Relaxed structures: LuBi

A uniaxial stress strained LuBi along [001]. Positive strain is tensile. The atoms and the rest of the lattice relaxed, so that the only stress is the imposed one.

LuBi (Fm-3m), relaxed in WC (GPAW):
{"group": "Fm-3m", "cell": {"a": 6.139}, "sites": [["Bi", "4a", 0, 0, 0], ["Lu", "4b", 0, 0, 0.5]]}

LuBi (Fm-3m), relaxed in rev-vdW-DF2 (CP2K):
{"group": "Fm-3m", "cell": {"a": 6.213}, "sites": [["Bi", "4a", 0, 0, 0], ["Lu", "4b", 0, 0, 0.5]]}

LuBi (Fm-3m), -0.5% uniaxial strain along [001], relaxed in PBEsol (VASP):
{"group": "I4/mmm", "cell": {"a": 4.338, "c": 6.102}, "sites": [["Bi", "2a", 0, 0, 0], ["Lu", "2b", 0, 0, 0.5]]}

LuBi (Fm-3m), -0.5% uniaxial strain along [001], relaxed in WC (GPAW):
{"group": "I4/mmm", "cell": {"a": 4.343, "c": 6.108}, "sites": [["Bi", "2a", 0, 0, 0], ["Lu", "2b", 0, 0, 0.5]]}

LuBi (Fm-3m), -0.5% uniaxial strain along [001], relaxed in rev-vdW-DF2 (CP2K):
{"group": "I4/mmm", "cell": {"a": 4.395, "c": 6.182}, "sites": [["Bi", "2a", 0, 0, 0], ["Lu", "2b", 0, 0, 0.5]]}

LuBi (Fm-3m), -1% uniaxial strain along [001], relaxed in PBEsol (VASP):
{"group": "I4/mmm", "cell": {"a": 4.34, "c": 6.071}, "sites": [["Bi", "2a", 0, 0, 0], ["Lu", "2b", 0, 0, 0.5]]}

LuBi (Fm-3m), -1% uniaxial strain along [001], relaxed in WC (GPAW):
{"group": "I4/mmm", "cell": {"a": 4.345, "c": 6.078}, "sites": [["Bi", "2a", 0, 0, 0], ["Lu", "2b", 0, 0, 0.5]]}

LuBi (Fm-3m), -1% uniaxial strain along [001], relaxed in rev-vdW-DF2 (CP2K):
{"group": "I4/mmm", "cell": {"a": 4.398, "c": 6.151}, "sites": [["Bi", "2a", 0, 0, 0], ["Lu", "2b", 0, 0, 0.5]]}

LuBi (Fm-3m), -1.5% uniaxial strain along [001], relaxed in PBEsol (VASP):
{"group": "I4/mmm", "cell": {"a": 4.342, "c": 6.04}, "sites": [["Bi", "2a", 0, 0, 0], ["Lu", "2b", 0, 0, 0.5]]}

LuBi (Fm-3m), -1.5% uniaxial strain along [001], relaxed in WC (GPAW):
{"group": "I4/mmm", "cell": {"a": 4.347, "c": 6.047}, "sites": [["Bi", "2a", 0, 0, 0], ["Lu", "2b", 0, 0, 0.5]]}

LuBi (Fm-3m), -1.5% uniaxial strain along [001], relaxed in r2SCAN (VASP):
{"group": "I4/mmm", "cell": {"a": 4.397, "c": 6.114}, "sites": [["Bi", "2a", 0, 0, 0], ["Lu", "2b", 0, 0, 0.5]]}

LuBi (Fm-3m), -1.5% uniaxial strain along [001], relaxed in rev-vdW-DF2 (CP2K):
{"group": "I4/mmm", "cell": {"a": 4.4, "c": 6.12}, "sites": [["Bi", "2a", 0, 0, 0], ["Lu", "2b", 0, 0, 0.5]]}

LuBi (Fm-3m), -1.5% uniaxial strain along [001], other dimensions held, relaxed in PBEsol (VASP):
{"group": "I4/mmm", "cell": {"a": 4.336, "c": 6.04}, "sites": [["Bi", "2a", 0, 0, 0], ["Lu", "2b", 0, 0, 0.5]]}

LuBi (Fm-3m), -1.5% uniaxial strain along [001], other dimensions held, relaxed in WC (GPAW):
{"group": "I4/mmm", "cell": {"a": 4.341, "c": 6.047}, "sites": [["Bi", "2a", 0, 0, 0], ["Lu", "2b", 0, 0, 0.5]]}

LuBi (Fm-3m), -1.5% uniaxial strain along [001], other dimensions held, relaxed in rev-vdW-DF2 (CP2K):
{"group": "I4/mmm", "cell": {"a": 4.393, "c": 6.12}, "sites": [["Bi", "2a", 0, 0, 0], ["Lu", "2b", 0, 0, 0.5]]}
